Crystal record: Sr3LaCr2O8 (Amm2)

The starting structure is that of Sr3LaNi2O8 (Amm2), with Ni replaced by Cr.

VASP relaxed the atoms and the lattice in PBE+U, with PBE PAW potentials (O, Cr_pv, Sr_sv, La), a 520 eV cutoff, Gaussian smearing of 0.05 eV, U = 3.7 eV on Cr d and 4×5×5 k-points along the computed cell's own vectors. r2SCAN was run once at that geometry, with no U, from the same starting spins. Its potential for Cr has the 3p shell in the core. The spins are collinear and spin–orbit coupling is left out, so no moment has an orbital part. An atom's moment is the part within a sphere round it, so the atoms' moments needn't add up to the cell's. In a test, such moments on V to Ni lay typically 0.2 to 0.4 μB from measured ordered moments. In a test, a search of spin orders like the one below ended with antiparallel spins for three in four known antiferromagnets, and with parallel ones for seven in eight ferromagnets.

Computing times, on virtual CPUs of a shared server
Method | k-points | Work | Runs | Total CPU time
PBE+U (VASP) | 4×5×5 | 1 cell of 14 atoms, relaxed | 9 | 3.9 h
r2SCAN (VASP) | 4×5×5 | 1 cell of 14 atoms, fixed geometry | 1 | 33 min
A total includes any relaxation, mostly from another method's geometry, and further runs for band edges, spin states, other properties or references, whose cells and meshes can differ.

The PBE+U formation energy is against the pure elements, each relaxed by the same method but with no U on Cr. It includes the fitted corrections of Wang et al. (2021) that the Materials Project uses: −0.687 eV for each O and −1.999 eV for each Cr. In a test on known compounds, such values lay typically 0.05 eV per atom from measured enthalpies, and over 0.18 in one case of ten. It doesn't show whether the crystal is stable against other compounds.

Property | Method and value
Net spin moment of the 14-atom cell | PBE+U gives 1.00 μB, r2SCAN gives 0.76 μB
Formation energy | PBE+U gives −2.981 eV/atom
Volume | PBE+U gives 13.54 Å³ per atom

In PBE+U the state given has antiparallel spins that don't cancel, and a gap at the computed k-points. Its spins started with sizes of 4 μB on Cr. The crystal was first relaxed from a start with parallel spins, and two other patterns of signs were then tried at that geometry. The lower lay 21 meV per atom of Cr below the first state, so it was relaxed in its turn and is the one given. The first had parallel spins, with a net moment of 5.00 μB for this cell. An order that wasn't tried may lie lower. The relaxation kept the symmetry of the atoms and their starting spins. Any distortions of under 0.02 Å were then averaged out.

The crystal is orthorhombic (Amm2). Its 14-atom cell in JSON:
{"lattice_angstrom": [[5.4567, 0.0, 0.0], [0.0, 2.7402, 6.3391], [0.0, -2.7402, 6.3391]], "species": ["O", "O", "O", "O", "O", "O", "O", "O", "Cr", "Cr", "Sr", "Sr", "Sr", "La"], "fractional": [[0.248, 0.2392, 0.7559], [0.752, 0.7559, 0.2392], [0.752, 0.2392, 0.7559], [0.248, 0.7559, 0.2392], [0.0, 0.1591, 0.1591], [0.5, 0.6702, 0.6702], [0.5, 0.3396, 0.3396], [0.0, 0.8378, 0.8378], [0.5, 0.5014, 0.5014], [0.0, 0.0016, 0.0016], [0.0, 0.3537, 0.3537], [0.0, 0.6437, 0.6437], [0.5, 0.1458, 0.1458], [0.5, 0.8569, 0.8569]]}

Spin moments in μB, in the same order of atoms:
PBE+U: 0.02 0.02 0.02 0.02 0.00 −0.02 −0.02 0.01 2.86 −2.00 0.00 0.00 0.00 0.00
r2SCAN: 0.03 0.03 0.03 0.03 −0.02 −0.01 −0.01 0.00 2.68 −2.00 0.00 0.00 0.00 0.00